Relaxed structures: Pt2Cu4Al9

In Pt2Cu4Al9, one Pt atom in 4 (site 2 of 2) was replaced by Au or Pb. All runs used one cell of 30 atoms, in which the atoms and the lattice relaxed.

Pt2Cu4Al9 (R3), relaxed in r2SCAN:
{"group": "R3", "cell": {"a": 7.226, "c": 15.038}, "sites": [["Al", "3a", 0, 0, 0.1207], ["Al", "3a", 0, 0, 0.449], ["Al", "3a", 0, 0, 0.7849], ["Al", "9b", 0.0005, 0.3295, 0.331], ["Al", "9b", 0.0006, 0.6681, 0.2154], ["Cu", "3a", 0, 0, 0.2821], ["Cu", "9b", 0.0035, 0.6676, 0.0528], ["Pt", "3a", 0, 0, 0.616], ["Pt", "3a", 0, 0, 0.9496]]}

Pt2Cu4Al9 (R3), relaxed in PBEsol:
{"group": "R3", "cell": {"a": 7.216, "c": 15.015}, "sites": [["Al", "3a", 0, 0, 0.1211], ["Al", "3a", 0, 0, 0.4492], ["Al", "3a", 0, 0, 0.7853], ["Al", "9b", 0.0005, 0.3293, 0.3311], ["Al", "9b", 0.0006, 0.6681, 0.215], ["Cu", "3a", 0, 0, 0.2826], ["Cu", "9b", 0.0032, 0.6676, 0.0522], ["Pt", "3a", 0, 0, 0.6166], ["Pt", "3a", 0, 0, 0.9504]]}

Pt2Cu4Al9 (R3), relaxed in r2SCAN+SOC:
{"group": "R3", "cell": {"a": 7.226, "c": 15.022}, "sites": [["Al", "3a", 0, 0, 0.1208], ["Al", "3a", 0, 0, 0.4492], ["Al", "3a", 0, 0, 0.7851], ["Al", "9b", 0.0004, 0.3297, 0.3305], ["Al", "9b", 0.0005, 0.666, 0.8821], ["Cu", "3a", 0, 0, 0.2823], ["Cu", "9b", 0.0037, 0.6676, 0.0528], ["Pt", "3a", 0, 0, 0.6163], ["Pt", "3a", 0, 0, 0.9498]]}

Pt2Cu4Al9 (R3), relaxed in HSE06:
{"group": "R3", "cell": {"a": 7.266, "c": 15.032}, "sites": [["Al", "3a", 0, 0, 0.1221], ["Al", "3a", 0, 0, 0.4507], ["Al", "3a", 0, 0, 0.7863], ["Al", "9b", 0.0003, 0.3306, 0.3284], ["Al", "9b", 0.001, 0.6668, 0.2153], ["Cu", "3a", 0, 0, 0.2842], ["Cu", "9b", 0.0047, 0.6676, 0.052], ["Pt", "3a", 0, 0, 0.6184], ["Pt", "3a", 0, 0, 0.9514]]}

Pt2Cu4Al9 (R3), relaxed in HSE12s:
{"group": "R3", "cell": {"a": 7.266, "c": 15.037}, "sites": [["Al", "3a", 0, 0, 0.1221], ["Al", "3a", 0, 0, 0.451], ["Al", "3a", 0, 0, 0.7865], ["Al", "9b", 0, 0.6677, 0.5488], ["Al", "9b", 0.0003, 0.3309, 0.3279], ["Cu", "3a", 0, 0, 0.2843], ["Cu", "9b", 0.0048, 0.6677, 0.052], ["Pt", "3a", 0, 0, 0.6186], ["Pt", "3a", 0, 0, 0.9514]]}

Au substituting for Pt (site 2 of 2) in Pt2Cu4Al9 (R3), 1 in 4, relaxed in r2SCAN:
30
Lattice="-7.2249 0 0 3.6125 -6.257 0 3.6125 -2.0857 10.0918" pbc="T T T"
Al -4.781 -4.138 0.05
Al -1.25 -2.071 0.05
Al -4.806 -0.047 0.05
Cu 1.195 -6.258 0.818
Cu -2.405 -4.163 0.818
Cu 1.21 -2.093 0.818
Al 3.612 -6.257 1.815
Al 0 -4.171 1.795
Al -3.612 -2.086 1.751
Al 1.216 -6.258 3.268
Al -2.415 -4.182 3.268
Al 1.199 -2.075 3.268
Cu 3.612 -6.257 4.22
Pt 0 -4.171 4.279
Pt -3.612 -2.086 4.267
Al -1.241 -6.261 5.004
Al 2.43 -4.201 5.004
Al -1.189 -2.052 5.004
Cu 1.214 -6.253 5.854
Cu -2.41 -4.182 5.854
Cu 1.195 -2.079 5.854
Al 3.612 -6.257 6.719
Al 0 -4.171 6.85
Al -3.612 -2.086 6.82
Al 1.131 -6.237 8.298
Al -2.354 -4.118 8.298
Al 1.223 -2.159 8.298
Au 3.612 -6.257 9.237
Cu 0 -4.171 9.293
Pt -3.612 -2.086 9.316

Au substituting for Pt (site 2 of 2) in Pt2Cu4Al9 (R3), 1 in 4, relaxed in PBEsol:
30
Lattice="-7.2154 0 0 3.6077 -6.2487 0 3.6077 -2.0829 10.0755" pbc="T T T"
Al -4.774 -4.132 0.051
Al -1.25 -2.069 0.051
Al -4.799 -0.048 0.051
Cu 1.194 -6.248 0.807
Cu -2.401 -4.159 0.807
Cu 1.207 -2.09 0.807
Al 3.608 -6.249 1.818
Al 0 -4.166 1.797
Al -3.608 -2.083 1.752
Al 1.215 -6.25 3.256
Al -2.413 -4.176 3.256
Al 1.197 -2.071 3.256
Cu 3.608 -6.249 4.221
Pt 0 -4.166 4.282
Pt -3.608 -2.083 4.269
Al -1.241 -6.252 4.997
Al 2.427 -4.197 4.997
Al -1.187 -2.048 4.997
Cu 1.211 -6.244 5.835
Cu -2.405 -4.175 5.835
Cu 1.195 -2.078 5.835
Al 3.608 -6.249 6.714
Al 0 -4.166 6.845
Al -3.608 -2.083 6.814
Al 1.131 -6.229 8.279
Al -2.352 -4.114 8.279
Al 1.221 -2.155 8.279
Au 3.608 -6.249 9.234
Cu 0 -4.166 9.287
Pt -3.608 -2.083 9.313

Au substituting for Pt (site 2 of 2) in Pt2Cu4Al9 (R3), 1 in 4, relaxed in r2SCAN+SOC:
30
Lattice="-7.2246 0 0 3.6123 -6.2567 0 3.6123 -2.0856 10.0766" pbc="T T T"
Al -4.782 -4.14 0.042
Al -1.248 -2.072 0.042
Al -4.807 -0.045 0.042
Cu 1.194 -6.26 0.816
Cu -2.406 -4.161 0.816
Cu 1.212 -2.093 0.816
Al 3.612 -6.257 1.814
Al 0 -4.171 1.794
Al -3.612 -2.086 1.751
Al 1.214 -6.258 3.263
Al -2.414 -4.179 3.263
Al 1.2 -2.077 3.263
Cu 3.612 -6.257 4.219
Pt 0 -4.171 4.276
Pt -3.612 -2.086 4.265
Al -1.239 -6.26 4.99
Al 2.429 -4.199 4.99
Al -1.19 -2.054 4.99
Cu 1.216 -6.253 5.844
Cu -2.411 -4.184 5.844
Cu 1.194 -2.077 5.844
Al 3.612 -6.257 6.714
Al 0 -4.171 6.842
Al -3.612 -2.086 6.812
Al 1.136 -6.239 8.287
Al -2.358 -4.121 8.287
Al 1.223 -2.154 8.287
Au 3.612 -6.257 9.229
Cu 0 -4.171 9.283
Pt -3.612 -2.086 9.306

Au substituting for Pt (site 2 of 2) in Pt2Cu4Al9 (R3), 1 in 4, relaxed in HSE06:
30
Lattice="-7.2696 0 0 3.6348 -6.2956 0 3.6348 -2.0985 10.0751" pbc="T T T"
Al -4.806 -4.17 0.02
Al -1.255 -2.077 0.02
Al -4.844 -0.049 0.02
Cu 1.194 -6.299 0.8
Cu -2.417 -4.18 0.8
Cu 1.223 -2.112 0.8
Al 3.635 -6.296 1.836
Al 0 -4.197 1.822
Al -3.635 -2.099 1.769
Al 1.214 -6.298 3.257
Al -2.427 -4.197 3.257
Al 1.213 -2.095 3.257
Cu 3.635 -6.296 4.246
Pt 0 -4.197 4.303
Pt -3.635 -2.099 4.295
Al -1.239 -6.299 4.955
Al 2.44 -4.219 4.955
Al -1.2 -2.073 4.955
Cu 1.233 -6.293 5.826
Cu -2.431 -4.217 5.826
Cu 1.198 -2.081 5.826
Al 3.635 -6.296 6.738
Al -3.635 -2.099 6.83
Al 0 -4.197 6.861
Al 1.148 -6.283 8.279
Al -2.38 -4.148 8.279
Al 1.232 -2.16 8.279
Au 3.635 -6.296 9.271
Cu 0 -4.197 9.302
Pt -3.635 -2.099 9.329

Au substituting for Pt (site 2 of 2) in Pt2Cu4Al9 (R3), 1 in 4, relaxed in HSE12s:
30
Lattice="-7.2693 0 0 3.6347 -6.2954 0 3.6347 -2.0985 10.0832" pbc="T T T"
Al -4.805 -4.173 0.016
Al -1.253 -2.075 0.016
Al -4.846 -0.048 0.016
Cu 1.193 -6.299 0.801
Cu -2.417 -4.179 0.801
Cu 1.224 -2.113 0.801
Al 3.635 -6.295 1.837
Al 0 -4.197 1.826
Al -3.635 -2.098 1.774
Al 1.212 -6.298 3.262
Al -2.426 -4.196 3.262
Al 1.214 -2.097 3.262
Cu 3.635 -6.295 4.251
Pt 0 -4.197 4.305
Pt -3.635 -2.098 4.299
Al -1.236 -6.299 4.955
Al 2.438 -4.217 4.955
Al -1.202 -2.076 4.955
Cu 1.234 -6.292 5.831
Cu -2.431 -4.218 5.831
Cu 1.197 -2.081 5.831
Al 3.635 -6.295 6.746
Al -3.635 -2.098 6.835
Al 0 -4.197 6.866
Al 1.148 -6.285 8.287
Al -2.382 -4.147 8.287
Al 1.234 -2.159 8.287
Au 3.635 -6.295 9.281
Cu 0 -4.197 9.312
Pt -3.635 -2.098 9.334

Pb substituting for Pt (site 2 of 2) in Pt2Cu4Al9 (R3), 1 in 4, relaxed in r2SCAN:
30
Lattice="-7.2512 0 0 3.6256 -6.2797 0 3.6256 -2.0932 10.3582" pbc="T T T"
Al -1.203 -6.327 0.255
Al 2.455 -4.158 0.255
Al -1.252 -2.074 0.255
Cu 1.198 -6.287 0.914
Cu -2.418 -4.174 0.914
Cu 1.22 -2.099 0.914
Al 3.626 -6.28 1.825
Al 0 -4.186 1.849
Al -3.626 -2.093 1.858
Al 1.224 -6.285 3.387
Al -2.429 -4.198 3.387
Al 1.205 -2.077 3.387
Cu 3.626 -6.28 4.145
Pt 0 -4.186 4.366
Pt -3.626 -2.093 4.38
Al -1.27 -6.277 5.083
Al 2.445 -4.241 5.083
Al -1.176 -2.041 5.083
Cu 1.146 -6.277 6.051
Cu -2.384 -4.133 6.051
Cu 1.238 -2.149 6.051
Al 3.626 -6.28 6.536
Al 0 -4.186 6.966
Al -3.626 -2.093 6.97
Al 0.851 -6.244 8.508
Al -2.208 -3.895 8.508
Al 1.357 -2.42 8.508
Pb 3.626 -6.28 9.158
Cu 0 -4.186 9.6
Pt -3.626 -2.093 9.587

Pb substituting for Pt (site 2 of 2) in Pt2Cu4Al9 (R3), 1 in 4, relaxed in PBEsol:
30
Lattice="-7.2363 0 0 3.6181 -6.2668 0 3.6181 -2.0889 10.3606" pbc="T T T"
Al -1.198 -6.307 0.262
Al 2.443 -4.151 0.262
Al -1.245 -2.076 0.262
Cu 1.197 -6.276 0.906
Cu -2.415 -4.165 0.906
Cu 1.219 -2.093 0.906
Al 3.618 -6.267 1.829
Al 0 -4.178 1.85
Al -3.618 -2.089 1.868
Al 1.221 -6.272 3.381
Al -2.424 -4.188 3.381
Al 1.203 -2.074 3.381
Cu 3.618 -6.267 4.146
Pt 0 -4.178 4.374
Pt -3.618 -2.089 4.394
Al -1.273 -6.264 5.081
Al 2.443 -4.237 5.081
Al -1.17 -2.033 5.081
Cu 1.137 -6.265 6.044
Cu -2.376 -4.118 6.044
Cu 1.24 -2.15 6.044
Al 3.618 -6.267 6.538
Al 0 -4.178 6.969
Al -3.618 -2.089 6.979
Al 0.844 -6.228 8.508
Al -2.197 -3.884 8.508
Al 1.354 -2.422 8.508
Pb 3.618 -6.267 9.153
Cu 0 -4.178 9.623
Pt -3.618 -2.089 9.604

Pb substituting for Pt (site 2 of 2) in Pt2Cu4Al9 (R3), 1 in 4, relaxed in r2SCAN+SOC:
30
Lattice="-7.2442 0 0 3.6221 -6.2736 0 3.6221 -2.0912 10.3594" pbc="T T T"
Al -1.197 -6.309 0.249
Al 2.44 -4.156 0.249
Al -1.243 -2.082 0.249
Cu 1.2 -6.29 0.918
Cu -2.425 -4.168 0.918
Cu 1.225 -2.09 0.918
Al 3.622 -6.274 1.825
Al 0 -4.182 1.842
Al -3.622 -2.091 1.865
Al 1.219 -6.278 3.391
Al -2.425 -4.19 3.391
Al 1.206 -2.079 3.391
Cu 3.622 -6.274 4.141
Pt 0 -4.182 4.367
Pt -3.622 -2.091 4.388
Al -1.269 -6.27 5.078
Al 2.443 -4.237 5.078
Al -1.174 -2.04 5.078
Cu 1.141 -6.271 6.054
Cu -2.379 -4.126 6.054
Cu 1.238 -2.15 6.054
Al 3.622 -6.274 6.527
Al 0 -4.182 6.969
Al -3.622 -2.091 6.977
Al 0.855 -6.239 8.516
Al -2.208 -3.895 8.516
Al 1.353 -2.414 8.516
Pb 3.622 -6.274 9.129
Cu 0 -4.182 9.612
Pt -3.622 -2.091 9.594

Pb substituting for Pt (site 2 of 2) in Pt2Cu4Al9 (R3), 1 in 4, relaxed in HSE06:
30
Lattice="-7.2865 0 0 3.6432 -6.3103 0 3.6432 -2.1034 10.3705" pbc="T T T"
Al -1.213 -6.348 0.256
Al 2.46 -4.187 0.256
Al -1.248 -2.086 0.256
Cu 1.199 -6.322 0.899
Cu -2.431 -4.188 0.899
Cu 1.232 -2.111 0.899
Al 3.643 -6.31 1.845
Al 0 -4.207 1.868
Al -3.643 -2.103 1.882
Al 1.218 -6.316 3.389
Al -2.436 -4.207 3.389
Al 1.217 -2.097 3.389
Cu 3.643 -6.31 4.164
Pt 0 -4.207 4.39
Pt -3.643 -2.103 4.409
Al -1.269 -6.306 5.057
Al 2.453 -4.256 5.057
Al -1.184 -2.058 5.057
Cu 1.153 -6.308 6.044
Cu -2.396 -4.155 6.044
Cu 1.244 -2.158 6.044
Al 3.643 -6.31 6.55
Al 0 -4.207 6.988
Al -3.643 -2.103 6.991
Al 0.849 -6.285 8.516
Al -2.224 -3.903 8.516
Al 1.375 -2.433 8.516
Pb 3.643 -6.31 9.168
Cu 0 -4.207 9.633
Pt -3.643 -2.103 9.63

Pb substituting for Pt (site 2 of 2) in Pt2Cu4Al9 (R3), 1 in 4, relaxed in HSE12s:
30
Lattice="-7.291 0 0 3.6455 -6.3142 0 3.6455 -2.1047 10.3704" pbc="T T T"
Al -1.218 -6.353 0.257
Al 2.466 -4.192 0.257
Al -1.248 -2.083 0.257
Cu 1.197 -6.324 0.896
Cu -2.429 -4.189 0.896
Cu 1.232 -2.116 0.896
Al 3.646 -6.314 1.848
Al 0 -4.209 1.875
Al -3.646 -2.105 1.885
Al 1.216 -6.32 3.39
Al -2.436 -4.208 3.39
Al 1.219 -2.101 3.39
Cu 3.646 -6.314 4.169
Pt 0 -4.209 4.393
Pt -3.646 -2.105 4.408
Al -1.265 -6.311 5.051
Al 2.452 -4.254 5.051
Al -1.187 -2.063 5.051
Cu 1.159 -6.313 6.04
Cu -2.401 -4.161 6.04
Cu 1.242 -2.154 6.04
Al 3.646 -6.314 6.553
Al 0 -4.209 6.989
Al -3.646 -2.105 6.99
Al 0.847 -6.292 8.516
Al -2.227 -3.902 8.516
Al 1.38 -2.434 8.516
Pb 3.646 -6.314 9.174
Cu 0 -4.209 9.636
Pt -3.646 -2.105 9.632
